Relaxed structures from a DFT study of interstitial B in GaN (P63mc)

They can include metastable forms, forms that only their symmetry keeps from distorting, and reference structures, such as a clean host or a free molecule. Many lattices were held, and may come from another functional.

A supercell with the defect (1 B, 36 Ga and 36 N atoms, charge +3), relaxed in r2SCAN:
73
Lattice="9.567 0 0 4.7835 8.2853 0 0 0 10.3854" pbc="T T T"
B 11.16 2.762 1.821
N 6.379 1.855 1.941
N 2.894 2.011 1.905
N 9.858 2.01 1.906
N 11.16 4.265 1.906
N 4.824 4.626 1.927
N 7.931 4.626 1.927
N 6.378 7.318 1.927
N 9.555 7.356 1.941
N 12.769 7.357 1.941
Ga 4.855 0.879 2.621
Ga 7.909 0.882 2.619
Ga 6.377 3.698 2.61
Ga 4.798 6.436 2.61
Ga 7.958 6.436 2.611
Ga 11.162 6.519 2.619
Ga 1.595 0.702 2.745
Ga 3.377 3.791 2.745
Ga 9.377 3.792 2.747
N 4.772 0.927 4.526
N 7.986 0.928 4.525
N 6.378 3.686 4.549
N 4.787 6.442 4.549
N 7.969 6.442 4.549
N 11.162 6.429 4.525
N 1.595 0.901 4.613
N 3.206 3.692 4.613
N 9.55 3.692 4.614
Ga 3.195 1.838 5.226
Ga 9.562 1.838 5.226
Ga 6.379 1.857 5.201
Ga 4.813 4.619 5.244
Ga 7.943 4.62 5.244
Ga 11.161 4.609 5.227
Ga 6.378 7.33 5.244
Ga 9.553 7.356 5.201
Ga 12.77 7.356 5.2
N 6.378 1.838 7.143
N 9.57 7.366 7.143
N 12.754 7.366 7.142
N 3.195 1.838 7.156
N 9.561 1.838 7.156
N 4.795 4.609 7.165
N 7.961 4.61 7.165
N 11.161 4.609 7.156
N 6.378 7.352 7.165
Ga 1.595 0.908 7.756
Ga 4.79 0.917 7.778
Ga 7.966 0.917 7.777
Ga 3.2 3.689 7.756
Ga 6.378 3.68 7.794
Ga 9.556 3.689 7.756
Ga 4.781 6.445 7.793
Ga 7.975 6.445 7.794
Ga 11.162 6.452 7.778
N 1.594 0.908 9.712
N 3.2 3.688 9.712
N 6.378 3.68 9.745
N 9.556 3.688 9.712
N 4.782 6.445 9.745
N 7.974 6.445 9.745
N 4.786 0.919 9.758
N 7.969 0.918 9.758
N 11.162 6.447 9.758
Ga 3.186 1.843 10.249
Ga 9.57 1.842 10.248
Ga 11.161 4.599 10.248
Ga 4.788 4.606 10.346
Ga 7.967 4.606 10.346
Ga 6.378 7.359 10.346
Ga 6.378 1.853 10.353
Ga 9.557 7.358 10.353
Ga 12.766 7.358 10.353

A supercell with the defect (1 B, 96 Ga and 96 N atoms, charge +3), relaxed in r2SCAN:
193
Lattice="12.756 0 0 6.378 11.047 0 0 0 15.5782" pbc="T T T"
B 1.594 2.762 1.818
N 6.36 1.855 1.944
N 9.583 1.855 1.944
N 2.888 2.014 1.9
N 13.056 2.014 1.9
N 14.35 4.255 1.9
N 4.841 4.636 1.931
N 7.972 4.608 1.941
N 11.103 4.636 1.931
N 12.751 7.342 1.944
N 15.948 7.342 1.944
N 6.382 7.361 1.941
N 9.562 7.361 1.941
N 7.972 10.059 1.931
N 11.14 10.133 1.944
N 14.35 10.126 1.949
N 17.56 10.133 1.944
Ga 4.889 0.859 2.637
Ga 7.972 0.916 2.594
Ga 11.055 0.859 2.637
Ga 6.413 3.696 2.606
Ga 9.53 3.696 2.606
Ga 7.972 6.444 2.596
Ga 4.813 6.468 2.606
Ga 11.131 6.468 2.606
Ga 14.35 6.566 2.637
Ga 6.371 9.167 2.606
Ga 9.572 9.167 2.606
Ga 12.759 9.207 2.594
Ga 15.941 9.207 2.594
Ga 1.594 0.69 2.735
Ga 3.387 3.797 2.735
Ga 12.556 3.797 2.735
N 4.77 0.93 4.539
N 7.973 0.924 4.54
N 11.177 0.93 4.539
N 7.973 6.445 4.548
N 14.351 6.428 4.539
N 12.755 9.205 4.54
N 15.948 9.205 4.54
N 1.595 0.9 4.608
N 3.208 3.694 4.608
N 6.379 3.686 4.552
N 9.568 3.686 4.552
N 12.738 3.694 4.608
N 4.787 6.443 4.552
N 11.16 6.443 4.552
N 6.381 9.205 4.552
N 9.565 9.205 4.552
Ga 3.194 1.839 5.236
Ga 12.752 1.839 5.236
Ga 6.388 1.853 5.208
Ga 9.558 1.853 5.208
Ga 7.973 4.611 5.209
Ga 14.351 4.609 5.236
Ga 6.385 7.362 5.209
Ga 9.562 7.362 5.209
Ga 12.742 7.368 5.208
Ga 15.96 7.368 5.208
Ga 11.158 10.113 5.208
Ga 14.351 10.127 5.197
Ga 17.545 10.113 5.208
Ga 4.82 4.624 5.251
Ga 11.127 4.624 5.251
Ga 7.973 10.086 5.251
N 6.376 1.839 7.147
N 9.568 1.839 7.147
N 12.757 7.363 7.147
N 15.943 7.363 7.147
N 11.161 10.128 7.147
N 14.35 10.126 7.141
N 17.538 10.128 7.147
N 3.189 1.84 7.163
N 12.755 1.84 7.163
N 4.789 4.606 7.176
N 7.972 4.602 7.152
N 11.155 4.606 7.176
N 14.35 4.603 7.163
N 6.377 7.364 7.152
N 9.566 7.364 7.152
N 7.972 10.119 7.176
Ga 1.594 0.916 7.809
Ga 4.788 0.917 7.803
Ga 7.972 0.916 7.794
Ga 11.155 0.917 7.803
Ga 3.192 3.684 7.809
Ga 6.385 3.679 7.806
Ga 9.559 3.679 7.806
Ga 12.751 3.684 7.809
Ga 7.972 6.444 7.8
Ga 14.35 6.45 7.803
Ga 4.784 6.451 7.806
Ga 11.159 6.451 7.806
Ga 6.371 9.2 7.806
Ga 9.572 9.2 7.806
Ga 12.758 9.207 7.794
Ga 15.941 9.207 7.794
N 4.787 0.919 9.75
N 7.973 0.92 9.745
N 11.159 0.919 9.75
N 7.973 6.445 9.748
N 14.351 6.448 9.75
N 12.758 9.207 9.745
N 15.944 9.207 9.745
N 1.595 0.92 9.754
N 3.191 3.683 9.754
N 6.382 3.68 9.751
N 9.564 3.68 9.751
N 12.756 3.683 9.754
N 4.783 6.449 9.751
N 11.163 6.449 9.751
N 6.374 9.205 9.751
N 9.572 9.205 9.751
Ga 3.194 1.839 10.378
Ga 6.382 1.84 10.385
Ga 9.564 1.84 10.385
Ga 12.753 1.839 10.378
Ga 4.791 4.607 10.377
Ga 7.973 4.605 10.386
Ga 11.156 4.607 10.377
Ga 14.351 4.608 10.378
Ga 6.38 7.364 10.386
Ga 9.566 7.364 10.386
Ga 12.756 7.369 10.385
Ga 15.946 7.369 10.385
Ga 7.973 10.119 10.377
Ga 11.165 10.125 10.385
Ga 14.351 10.127 10.384
Ga 17.537 10.125 10.385
N 3.192 1.838 12.339
N 6.379 1.84 12.345
N 9.564 1.84 12.345
N 12.751 1.838 12.339
N 4.792 4.607 12.332
N 7.972 4.604 12.341
N 11.152 4.607 12.332
N 14.35 4.607 12.339
N 6.379 7.363 12.341
N 9.565 7.363 12.341
N 12.755 7.366 12.345
N 15.944 7.366 12.345
N 7.972 10.116 12.332
N 11.163 10.125 12.345
N 14.35 10.126 12.344
N 17.537 10.125 12.345
Ga 1.594 0.906 12.929
Ga 3.2 3.689 12.929
Ga 12.743 3.689 12.929
Ga 4.79 0.916 12.956
Ga 7.972 0.918 12.972
Ga 11.154 0.916 12.956
Ga 6.382 3.683 12.964
Ga 9.562 3.683 12.964
Ga 4.787 6.447 12.964
Ga 7.972 6.444 12.969
Ga 11.157 6.447 12.964
Ga 14.35 6.451 12.956
Ga 6.376 9.201 12.964
Ga 9.567 9.201 12.964
Ga 12.757 9.206 12.972
Ga 15.943 9.206 12.972
N 1.595 0.906 14.9
N 4.785 0.921 14.946
N 7.973 0.921 14.94
N 11.161 0.921 14.946
N 3.203 3.691 14.9
N 6.381 3.683 14.929
N 9.565 3.683 14.929
N 12.743 3.691 14.9
N 4.786 6.447 14.929
N 7.973 6.445 14.931
N 11.161 6.447 14.929
N 14.351 6.445 14.946
N 6.378 9.204 14.929
N 9.569 9.204 14.929
N 12.757 9.206 14.94
N 15.946 9.206 14.94
Ga 3.189 1.842 15.443
Ga 12.757 1.842 15.443
Ga 14.351 4.603 15.443
Ga 6.384 1.85 15.55
Ga 9.563 1.85 15.55
Ga 4.797 4.611 15.538
Ga 11.149 4.611 15.538
Ga 12.747 7.365 15.55
Ga 15.955 7.365 15.55
Ga 7.973 10.112 15.538
Ga 11.157 10.118 15.55
Ga 17.545 10.118 15.55
Ga 7.973 4.608 15.556
Ga 6.383 7.363 15.556
Ga 9.563 7.363 15.556
Ga 14.351 10.127 15.561

A supercell with the defect (1 B, 36 Ga and 36 N atoms, charge +3), relaxed in HSE06 with r2SCAN's correction to the forces for the k-mesh:
73
Lattice="9.5511 0 0 4.7755 8.2715 0 0 0 10.3603" pbc="T T T"
B 11.141 2.757 1.81
N 6.365 1.849 1.937
N 2.884 2.007 1.9
N 9.842 2.006 1.9
N 11.139 4.252 1.9
N 4.81 4.615 1.925
N 7.917 4.615 1.925
N 6.364 7.306 1.925
N 9.537 7.343 1.937
N 12.744 7.343 1.937
Ga 4.848 0.874 2.615
Ga 7.887 0.876 2.613
Ga 6.364 3.691 2.602
Ga 4.788 6.423 2.602
Ga 7.942 6.423 2.602
Ga 11.141 6.513 2.614
Ga 1.589 0.701 2.736
Ga 3.367 3.781 2.735
Ga 9.361 3.782 2.736
N 4.766 0.928 4.513
N 7.974 0.928 4.513
N 6.37 3.682 4.537
N 4.781 6.434 4.537
N 7.959 6.434 4.537
N 11.145 6.421 4.513
N 1.594 0.901 4.599
N 3.204 3.688 4.599
N 9.536 3.688 4.6
Ga 3.191 1.837 5.21
Ga 9.548 1.837 5.21
Ga 6.37 1.857 5.188
Ga 4.807 4.614 5.229
Ga 7.932 4.614 5.229
Ga 11.145 4.603 5.21
Ga 6.369 7.32 5.229
Ga 9.539 7.346 5.188
Ga 12.751 7.346 5.187
N 3.187 1.832 7.137
N 6.364 1.833 7.125
N 9.542 1.832 7.137
N 4.784 4.599 7.147
N 7.945 4.599 7.147
N 11.14 4.599 7.137
N 6.364 7.336 7.147
N 9.55 7.351 7.125
N 12.73 7.351 7.125
Ga 1.589 0.904 7.733
Ga 3.192 3.681 7.733
Ga 9.537 3.681 7.733
Ga 4.78 0.913 7.756
Ga 7.95 0.913 7.756
Ga 6.364 3.672 7.774
Ga 4.771 6.432 7.774
Ga 7.958 6.432 7.774
Ga 11.14 6.439 7.756
N 1.594 0.908 9.686
N 4.78 0.92 9.735
N 7.959 0.92 9.735
N 3.197 3.685 9.687
N 6.369 3.676 9.723
N 9.542 3.685 9.686
N 4.776 6.436 9.723
N 7.963 6.436 9.723
N 11.145 6.438 9.735
Ga 3.181 1.843 10.216
Ga 9.557 1.843 10.215
Ga 11.145 4.592 10.215
Ga 6.369 1.852 10.326
Ga 4.782 4.6 10.32
Ga 7.956 4.6 10.32
Ga 6.369 7.349 10.32
Ga 9.543 7.349 10.326
Ga 12.747 7.349 10.326

A supercell with the defect (1 B, 36 Ga and 36 N atoms, charge +3), relaxed in PBEsol with r2SCAN's correction to the forces for the k-mesh:
73
Lattice="9.5416 0 0 4.7708 8.2633 0 0 0 10.3637" pbc="T T T"
B 11.128 2.752 1.812
N 6.359 1.849 1.934
N 2.889 1.998 1.9
N 9.821 1.997 1.902
N 11.127 4.255 1.901
N 4.809 4.612 1.919
N 7.906 4.612 1.919
N 6.358 7.293 1.919
N 9.525 7.335 1.934
N 12.733 7.336 1.934
Ga 4.833 0.879 2.612
Ga 7.89 0.882 2.61
Ga 6.357 3.686 2.604
Ga 4.781 6.416 2.604
Ga 7.935 6.417 2.605
Ga 11.129 6.5 2.612
Ga 1.587 0.693 2.741
Ga 3.367 3.78 2.74
Ga 9.346 3.782 2.741
N 4.761 0.928 4.514
N 7.968 0.928 4.514
N 6.364 3.679 4.538
N 4.777 6.427 4.538
N 7.951 6.428 4.538
N 11.135 6.415 4.514
N 1.593 0.901 4.604
N 3.2 3.685 4.604
N 9.527 3.685 4.605
Ga 3.189 1.836 5.214
Ga 9.539 1.835 5.214
Ga 6.364 1.855 5.187
Ga 4.803 4.61 5.233
Ga 7.924 4.611 5.233
Ga 11.134 4.6 5.214
Ga 6.363 7.313 5.233
Ga 9.531 7.34 5.188
Ga 12.738 7.34 5.187
N 3.183 1.83 7.139
N 6.358 1.831 7.125
N 9.533 1.83 7.14
N 4.779 4.594 7.15
N 7.936 4.594 7.15
N 11.128 4.594 7.14
N 9.541 7.344 7.125
N 12.717 7.344 7.125
N 6.358 7.329 7.15
Ga 1.587 0.903 7.738
Ga 3.188 3.676 7.738
Ga 9.527 3.676 7.738
Ga 4.775 0.912 7.76
Ga 7.941 0.912 7.759
Ga 6.358 3.667 7.777
Ga 4.765 6.426 7.777
Ga 7.951 6.426 7.777
Ga 11.129 6.432 7.76
N 1.593 0.907 9.691
N 4.777 0.918 9.735
N 7.95 0.918 9.735
N 3.194 3.681 9.691
N 6.364 3.673 9.723
N 9.533 3.681 9.691
N 4.772 6.43 9.723
N 7.956 6.43 9.723
N 11.135 6.433 9.736
Ga 3.18 1.84 10.224
Ga 9.546 1.84 10.223
Ga 11.134 4.589 10.224
Ga 6.363 1.851 10.331
Ga 4.778 4.596 10.323
Ga 7.948 4.596 10.323
Ga 6.364 7.341 10.323
Ga 9.534 7.342 10.331
Ga 12.735 7.341 10.331
